Computed properties of La2AuNi2 (Immm)

La2AuNi2 was modelled from La2IrNi2 (Immm) by replacing Ir by Au.

How was it computed?
The geometry is from r2SCAN (our DFT code, 500 eV cutoff) under symmetry constraints. Values from the hybrid HSE06 (our DFT code) follow a separate relaxation.

Computing times, on virtual CPUs of a shared AMD EPYC server
Method | k-points | One run
r2SCAN (our DFT code) | 11×11×11 | 2.1 min on 1 CPU
r2SCAN+rVV10 (our DFT code) | 11×11×11 | 70 s on 1 CPU
HSE06 (our DFT code) | 9×9×9 | 79 s on 8 CPUs
PBEsol+DMFT (w2dynamics) | 10×10×10 | not given
One run is the wall time to compute the 5-atom cell from scratch, at fixed geometry with those k-points, plus any analysis of its bands, orbitals and charges, which differs between methods. DMFT's k-points and times are for primitive cells, which can have fewer atoms, and one run covers its bands and all the iterations of its loop.

The properties listed below are for a state with no moment on Ni. The plasma energy is the unscreened one, from the bands' slopes on the Fermi surface, which was sampled on a fine grid of its own, and not on the k-mesh. It is not the plasmon's energy, which is shifted by transitions between bands. Among metals that have been measured, Drude fits to optical data mostly come within 10% of such values for simple and noble metals. They are up to about 40% lower for transition metals and their compounds, and lower still for strongly correlated ones. The mean over directions is a root mean square. Spin-orbit coupling can matter with Au: in tests on metals with 5d elements, it lowered the plasma energy by 5% typically and 17% at most. The product ρλ of resistivity and mean free path follows from the Fermi surface alone, which was sampled on a fine grid of its own, and not on the k-mesh. It assumes one mean free path λ for all electrons, and gives neither ρ nor λ by itself. The smaller it is, the less resistivity a thin film's or wire's surfaces add. As a guide to real films it is rough: among metals that have been measured, fits to resistivity against thickness match it for some, and are larger for most, at times tenfold. The mean over directions is a harmonic one. Spin-orbit coupling can matter with Au: in tests on W and Pt, it raised ρλ by 10 to 25%. HSE06 tends to make a metal's bands too wide and its moments too large, so a GGA is often nearer to measurement.

What does the calculation predict?
Formation energy (eV/atom): r2SCAN gives −0.468, HSE06 gives −0.474
Volume per atom (Å³): r2SCAN gives 20.91, HSE06 gives 21.19
Drude plasma energy (mean over directions), in eV: r2SCAN gives 3.63
Resistivity times mean free path, ρλ (mean over directions), in 10⁻¹⁶ Ω m²: r2SCAN gives 15.8

It has no band gap in r2SCAN, and the states at the Fermi level are mainly La d and Ni d. It has none in HSE06 either. LDA in the program GPAW has no result, as it didn't converge within the allowed steps. Dynamical mean-field theory (PBEsol+DMFT in w2dynamics; U = 8.5 eV and J = 0.93 eV on Ni d; no 4f states) describes the paramagnet at 600 K. Such results depend on U and J. The paramagnet is a Fermi liquid. It has a mass enhancement of 1.2 and no large unscreened d moment.

What is known of its stability?
At 0 K, PBEsol in our DFT code finds an imaginary vibration in a supercell of 320 atoms, which may only come from too few k-points.

Where are the atoms?
The crystal is orthorhombic (Immm). Its primitive cell in extended XYZ format, in Å:
5
Lattice="-2.2135 2.8635 4.1236 2.2135 -2.8635 4.1236 2.2135 2.8635 -4.1236" pbc="T T T"
Ni 0 1.642 0
Ni 0 4.085 0
La 0 0 2.406
La 0 0 5.841
Au 2.214 0 0